Trigonal Ta2ZrSi3C6 from first principles

Ta2ZrSi3C6 was modelled from Ta2TiSi3C6 (P3m1; itself made from SiC by substitution) by replacing Ti by Zr.

How was it computed?
Structure relaxed by r2SCAN in our DFT code. Relaxed separately: the hybrid HSE06 (our DFT code) and PBEsol (our DFT code).

Computing times, on virtual CPUs of a shared AMD EPYC server
Method | k-points | One run
r2SCAN (our DFT code) | 11×11×2 | 48 s on 1 CPU
PBEsol (our DFT code) | 11×11×2 | 27 s on 1 CPU
r2SCAN-L (VASP) | 11×11×2 | not given
r2SCAN+D3(BJ) (our DFT code) | 11×11×2 | 38 s on 1 CPU
HSE06 (our DFT code) | 10×10×2 | 79 s on 4 CPUs
HSE12s (our DFT code) | 10×10×2 | 90 s on 4 CPUs
One run is the wall time to compute the 12-atom cell from scratch, at fixed geometry with those k-points, plus any analysis of its bands, orbitals and charges, which differs between methods.

The formation energy's elemental references include diamond-cubic C. HSE06 tends to make a metal's bands too wide and its moments too large, so a GGA is often nearer to measurement. The density of states is a broadened average over interpolated bands, and can be 20% or more from the value at the Fermi level itself.

What does the calculation predict?
Formation energy (eV/atom): r2SCAN gives −0.081, HSE06 gives −0.003, PBEsol gives 0.032
Volume per atom (Å³): r2SCAN gives 12.58, HSE06 gives 12.52, PBEsol gives 12.44
Density of states within 0.4 eV of E_F (states/eV per atom): r2SCAN gives 0.30, HSE06 gives 0.26, PBEsol gives 0.32
Highest phonon at Γ (cm⁻¹): r2SCAN gives 774, PBEsol gives 758

It has no band gap in r2SCAN. It has none in HSE06 or HSE12s either.

What is known of its stability?
At 0 K, r2SCAN finds no imaginary vibration at the zone centre, though PBEsol finds it unstable against strain.

Where are the atoms?
The crystal is trigonal (P3m1). Its primitive cell in extended XYZ format, in Å:
12
Lattice="0 1.6222 -2.8098 0 1.6222 2.8098 16.5618 0 0" pbc="T T T"
C 14.744 1.622 0.937
C 6.122 1.622 0.937
C 11.855 1.622 -0.937
C 3.644 0 0
C 8.597 0 0
C 0.621 1.622 -0.937
Si 5.572 0 0
Si 8.068 1.622 0.937
Si 0.094 1.622 0.937
Zr 10.895 0 0
Ta 13.878 1.622 -0.937
Ta 2.795 1.622 -0.937